Hexagonal WMoBi2Br2 from first principles

WMoBi2Br2 was built from WMoP2Br2 (P-6m2; itself made from WMoSe4 by substitution) by replacing P by Bi.

How was it computed?
We optimised the atoms and lattice with plane-wave rev-vdW-DF2 in VASP, keeping the symmetry. We then ran LDA (GPAW) on the result.

Computing times, on virtual CPUs of a shared server
Method | k-points | One run
rev-vdW-DF2 (VASP) | 14×14×3 | not given
LDA (GPAW) | 14×14×3 | 6.5 min on 4 CPUs
One run is the wall time to compute the 6-atom cell from scratch, at fixed geometry with those k-points, plus any analysis of its bands, orbitals and charges, which differs between methods.

A machine-learned potential finds that this structure, once disturbed, distorts and gains at least 284 meV per atom. The density of states is a broadened average over interpolated bands, and can be 20% or more from the value at the Fermi level itself. The formation energy's elemental references include the Br2 molecule. The spins were started parallel, and another order may lie lower.

Where are the atoms?
The crystal is hexagonal (P-6m2). Its primitive cell in POSCAR format:
WMoBi2Br2
1.0
3.3159 0 0
-1.6579 2.8716 0
0 0 15.0217
Bi Br Mo W
2 2 1 1
Direct
0 0 0.1459
0 0 0.8541
0.3333 0.6667 0.3758
0.3333 0.6667 0.6242
0 0 0.5
0.3333 0.6667 0

What does the calculation predict?
Method | Formation energy (eV/atom) | Spin moment per atom (μB) | Volume per atom (Å³) | Density of states at E_F (states/eV per atom)
rev-vdW-DF2 | 0.248 | 0.09 | 23.84 | 1.04
LDA | n/a | 0.02 | n/a | 1.12

It has no band gap in rev-vdW-DF2, and the states at the Fermi level are mainly Mo d and W d.

What is known of its stability?
In rev-vdW-DF2 it is unstable against its elements.